HfTaC2 (P2/m)

This crystal was built from TiTaC2 (P2/m; itself made from TaC by substitution) by replacing Ti by Hf.

Method
We optimised the atoms and lattice with plane-wave PBE in Quantum ESPRESSO, keeping the symmetry. For comparison we relaxed it with the machine-learned potential MACE-MPA-0.

Computing times, on virtual CPUs of a shared server
Method | k-points | One run
PBE (Quantum ESPRESSO) | 6×11×5 | 2.2 min on 16 CPUs
LAK (VASP) | 6×11×5 | not given
MACE-MPA-0 | n/a | under 1 s on 1 CPU
One run is the wall time to compute the 12-atom cell from scratch, at fixed geometry with those k-points, plus any analysis of its bands, orbitals and charges, which differs between methods.

The density of states is a broadened average over interpolated bands, and can be 20% or more from the value at the Fermi level itself. The formation energy's elemental references include diamond-cubic C.

Structure
data_HfTaC2
_symmetry_space_group_name_H-M 'P2/m'
_symmetry_Int_Tables_number 10
_cell_length_a 5.582
_cell_length_b 3.221
_cell_length_c 7.887
_cell_angle_alpha 90
_cell_angle_beta 90.11
_cell_angle_gamma 90
loop_
_atom_site_label
_atom_site_fract_x
_atom_site_fract_y
_atom_site_fract_z
C1 0.3236 0 0.6689
C2 0.1572 0.5 0.3357
C3 0.5 0.5 0
C4 0 0 0
Hf1 0.3328 0 0.1689
Hf2 0.5 0.5 0.5
Ta1 0.8341 0.5 0.1634
Ta2 0 0 0.5

Properties
Method | Formation energy (eV/atom) | Volume per atom (Å³) | Bulk modulus (GPa) | Density of states within 0.4 eV of E_F (states/eV per atom)
PBE | −0.864 | 11.82 | n/a | 0.26
MACE-MPA-0 | −0.887 | 11.76 | 335 | n/a

It has no band gap in PBE, and the states at the Fermi level are mainly Ta d, C p and Hf d.

Experiment
A sample of this composition has been made, with a cell that fits Fm-3m (Deadmore, 1966).

Stability
At 0 K, MACE-MPA-0 finds no imaginary vibration in a supercell of 24 atoms.